Computed properties of RhCo4 (I4/m)

The starting structure is that of Co (Fm-3m), with 1/5 of the Co replaced by Rh in one ordered arrangement.

Method
Structure relaxed by PBEsol in the program VASP. Also run on that structure: r2SCAN (VASP). Relaxed separately: the machine-learned potential PET-OMat-S.

Computing times, on virtual CPUs of a shared server
Method | k-points | One run
PBEsol (VASP) | 13×13×13 | 3 min on 4 CPUs
r2SCAN (VASP) | 13×13×13 | 6.2 min on 12 CPUs
PET-OMat-S | n/a | under 1 s on 1 CPU
One run is the wall time to compute the 5-atom cell from scratch, at fixed geometry with those k-points, plus any analysis of its bands, orbitals and charges, which differs between methods.

The density of states is a broadened average over interpolated bands, and can be 20% or more from the value at the Fermi level itself. Bulk RhCo4 was computed with parallel spins. At its relaxed geometry under PBEsol, the lower of two antiparallel starts ends about 40 meV per magnetic atom higher, and no other order was tried.

Structure
The crystal is tetragonal, I4/m (No. 87), with a = 5.615 Å, c = 3.548 Å. Its sites are Co 8h (0.195, 0.404, 0); Rh 2a (0, 0, 0).

Properties
Property | PBEsol | PET-OMat-S | r2SCAN
Formation energy (eV/atom) | 0.059 | 0.041 | n/a
Spin moment per atom (μB) | 1.49 | n/a | 1.68
Volume per atom (Å³) | 11.19 | 11.67 | n/a
Bulk modulus (GPa) | n/a | 143 | n/a
Density of states at E_F (states/eV per atom) | 1.29 | n/a | 0.83

It has no band gap in PBEsol, and the states at the Fermi level are mainly Co d. In Quantum ESPRESSO, PBEsol gives a density of states at E_F of 1.16 states/eV per atom.

Stability
At 0 K, PET-OMat-S finds no imaginary vibration in a supercell of 40 atoms. In PBEsol it is unstable against its elements.